Crystal record: GdY2CSb (P4/mmm)

GdY2CSb was derived from Gd3CSb (Pm-3m; itself made from Gd3SnC by substitution) by replacing 66.7% of the Gd by Y in an ordered pattern.

How was it computed?
The geometry is from PBE (VASP, 520 eV cutoff) under symmetry constraints. Single-point runs followed with r2SCAN+rVV10 (VASP). Values from the machine-learned potential MACE-MPA-0 follow a separate relaxation.

Computing times, on virtual CPUs of a shared server
Method | k-points | One run
PBE (VASP) | 8×8×8 | 5.5 min on 8 CPUs
r2SCAN+rVV10 (VASP) | 8×8×8 | 14 min on 4 CPUs
MACE-MPA-0 | n/a | under 1 s on 1 CPU
One run is the wall time to compute the 5-atom cell from scratch, at fixed geometry with those k-points, plus any analysis of its bands, orbitals and charges, which differs between methods.

The formation energy's elemental references include diamond-cubic C. PBE: Without U the 4f levels lie too near the Fermi level. r2SCAN+rVV10: Without U the 4f levels lie too near the Fermi level. The spins were started parallel, and another order may lie lower.

Where are the atoms?
{"space_group": "P4/mmm (No. 123)", "abc_angstrom": [4.877, 4.877, 4.928], "angles": [90, 90, 90], "sites": [["C", "1a", 0, 0, 0], ["Sb", "1d", 0.5, 0.5, 0.5], ["Gd", "1b", 0, 0, 0.5], ["Y", "2f", 0, 0.5, 0]]}

What does the calculation predict?
Property | Method and value
Formation energy (eV/atom) | PBE gives −0.677, MACE-MPA-0 gives −0.666
Spin moment per atom (μB) | PBE gives 1.42, r2SCAN+rVV10 gives 1.49
Volume per atom (Å³) | PBE gives 23.44, MACE-MPA-0 gives 23.67
Bulk modulus (GPa) | MACE-MPA-0 gives 78

It has no band gap in PBE.

What is known of its stability?
At 0 K, MACE-MPA-0 finds it unstable, with imaginary vibration in a supercell of 40 atoms (down to 47i cm⁻¹). Its PBE energy of mixing from Gd3CSb and Y3CSb in the Pm-3m structure is +3 meV/atom.